Computed properties of CrTi3MoN5 (I4mm)

CrTi3MoN5 was modelled from CrTi3ZrN5 (I4mm; itself made from TiN by substitution) by replacing Zr by Mo.

Method
The geometry is from PBEsol (420 eV cutoff) under symmetry constraints. Single-point runs followed with the hybrid HSE06. Values from the machine-learned potential PET-OMat-S follow a separate relaxation.

Computing times, on virtual CPUs of a shared Intel Xeon (Granite Rapids) server
Method | k-points | One run
PBEsol | 11×11×11 | 94 s on 6 CPUs
HSE06 | 6×6×6 | 2.9 min on 8 CPUs
PET-OMat-S | n/a | under 1 s on 1 CPU
One run is the wall time to compute the 10-atom cell from scratch, at fixed geometry with those k-points, plus any analysis of its bands, orbitals and charges, which differs between methods.

A machine-learned potential finds that this structure, once disturbed, distorts and gains at least 10 meV per atom. Bulk CrTi3MoN5 was computed with parallel spins. At its relaxed geometry under PBEsol, the lower of two antiparallel starts ends about 35 meV per magnetic atom lower, so the moment, gap and stability given are not the ground state's.

Properties
Formation energy (eV/atom): PBEsol gives −1.319, PET-OMat-S gives −1.201
Spin moment per atom (μB): PBEsol gives 0.21, HSE06 gives 0.28
Volume per atom (Å³): PBEsol gives 9.25, PET-OMat-S gives 9.54
Bulk modulus (GPa): PET-OMat-S gives 267

It has no band gap in PBEsol, and the states at the Fermi level are mainly Ti d and Mo d.

Stability
At 0 K, PET-OMat-S finds it unstable, with imaginary vibration in a supercell of 40 atoms (down to 196i cm⁻¹).

Structure
The crystal is tetragonal (I4mm). Its primitive cell in POSCAR format:
CrTi3MoN5
1.0
-2.9636 0 0
0 -2.9636 0
-1.4818 1.4818 10.5318
N Ti Cr Mo
5 3 1 1
Direct
0.1005 0.8995 0.799
0.6991 0.3009 0.6017
0.2951 0.7049 0.4098
0.9072 0.0928 0.1856
0.4981 0.5019 0.0037
0.5963 0.4037 0.8074
0.1989 0.8011 0.6023
0.8028 0.1972 0.3944
0.0062 0.9938 0.9876
0.3958 0.6042 0.2085